Relaxed structures: HfTi3O8

A uniaxial stress strained HfTi3O8 along [010]. Positive strain is tensile. Indices refer to the conventional cell of the ordered crystal (C222). On the tetragonal axes of the simpler crystal in which Ti and Hf aren't told apart, [010] is of the type <001>. The atoms and the rest of the lattice relaxed, so that the only stress is the imposed one.

HfTi3O8 (C222), relaxed in LDA (VASP):
{"group": "C222", "cell": {"a": 5.36, "b": 9.754, "c": 5.366}, "sites": [["Hf", "2a", 0, 0, 0], ["O", "4g", 0, 0.2129, 0], ["O", "4h", 0, 0.2915, 0.5], ["O", "8l", 0.2433, 0.4516, 0.7411], ["Ti", "2c", 0, 0.5, 0.5], ["Ti", "4k", 0.25, 0.25, 0.7452]]}

HfTi3O8 (C222), -1.2% uniaxial strain along [010], relaxed in LDA (VASP):
{"group": "C222", "cell": {"a": 5.378, "b": 9.637, "c": 5.385}, "sites": [["Hf", "2a", 0, 0, 0], ["O", "4g", 0, 0.2147, 0], ["O", "4h", 0, 0.2903, 0.5], ["O", "8l", 0.2435, 0.4531, 0.7411], ["Ti", "2c", 0, 0.5, 0.5], ["Ti", "4k", 0.25, 0.25, 0.7452]]}

HfTi3O8 (C222), +1.2% uniaxial strain along [010], relaxed in LDA (VASP):
{"group": "C222", "cell": {"a": 5.341, "b": 9.871, "c": 5.347}, "sites": [["Hf", "2a", 0, 0, 0], ["O", "4g", 0, 0.2111, 0], ["O", "4h", 0, 0.2927, 0.5], ["O", "8l", 0.2431, 0.4501, 0.741], ["Ti", "2c", 0, 0.5, 0.5], ["Ti", "4k", 0.25, 0.25, 0.7453]]}

HfTi3O8 (C222), +2.4% uniaxial strain along [010], relaxed in LDA (VASP):
{"group": "C222", "cell": {"a": 5.322, "b": 9.988, "c": 5.327}, "sites": [["Hf", "2a", 0, 0, 0], ["O", "4g", 0, 0.2094, 0], ["O", "4h", 0, 0.2938, 0.5], ["O", "8l", 0.2428, 0.4488, 0.741], ["Ti", "2c", 0, 0.5, 0.5], ["Ti", "4k", 0.25, 0.25, 0.7454]]}

HfTi3O8 (C222), +2.4% uniaxial strain along [010], other dimensions held, relaxed in LDA (VASP):
{"group": "C222", "cell": {"a": 5.36, "b": 9.988, "c": 5.366}, "sites": [["Hf", "2a", 0, 0, 0], ["O", "4g", 0, 0.2095, 0], ["O", "4h", 0, 0.2938, 0.5], ["O", "8l", 0.243, 0.449, 0.741], ["Ti", "2c", 0, 0.5, 0.5], ["Ti", "4k", 0.25, 0.25, 0.7453]]}
